CdHgCo4O8 (F-43m)

This crystal was built from CdCo2O4 (Fd-3m) by replacing 50% of the Cd by Mg in an ordered pattern, then replacing Mg by Hg.

We optimised the atoms and lattice with plane-wave PBE in VASP, keeping the symmetry. We then ran r2SCAN (GPAW) on the result. For comparison we relaxed it with the machine-learned potential CHGNet 0.3.0.

Computing times, on virtual CPUs of a shared server
Method | k-points | One run
PBE (VASP) | 7×7×7 | not given
r2SCAN (GPAW) | 7×7×7 | 26 min on 8 CPUs
CHGNet 0.3.0 | n/a | under 1 s on 1 CPU
One run is the wall time to compute the 14-atom cell from scratch, at fixed geometry with those k-points, plus any analysis of its bands, orbitals and charges, which differs between methods.

The properties listed below are for a state with no moment on Co. Spin-orbit coupling is left out of the properties listed below, though the crystal holds Hg. In PBE, the conduction edge lies off the points of symmetry and was only roughly located, which at times puts the electron mass 10% or more off.

The crystal is cubic (F-43m). Its primitive cell in extended XYZ format, in Å:
14
Lattice="-4.2409 -2.9988 -2.9988 0 -5.9976 0 -4.2409 -2.9988 2.9988" pbc="T T T"
O -3.382 -4.782 0
O -5.487 -8.996 -1.236
O -5.1 -5.998 -1.215
O -3.382 -7.213 0
O -7.235 -10.232 0
O -5.1 -5.998 1.215
O -5.487 -8.996 1.236
O -7.235 -7.76 0
Co -5.303 -4.496 0
Co -3.179 -5.998 1.502
Co -5.303 -7.499 0
Co -3.179 -5.998 -1.502
Hg -2.12 -2.999 0
Cd 0 0 0

Property | Method and value
Band gap (eV) | PBE gives 0.53, r2SCAN gives 1.41
Formation energy (eV/atom) | PBE gives −0.932
Volume per atom (Å³) | PBE gives 10.90, CHGNet 0.3.0 gives 11.01
Bulk modulus (GPa) | CHGNet 0.3.0 gives 76
Harmonic-mean electron mass (m_e) | PBE gives 0.798
Harmonic-mean hole mass (m_e) | PBE gives 5.77

In PBE the gap is nearly direct; the valence edge is mainly Co d; the conduction edge is mainly Co d. RevPBE in the program GPAW disagrees on the harmonic-mean hole mass, giving 7.64 m_e.

At 0 K, CHGNet 0.3.0 finds no imaginary vibration at the zone centre.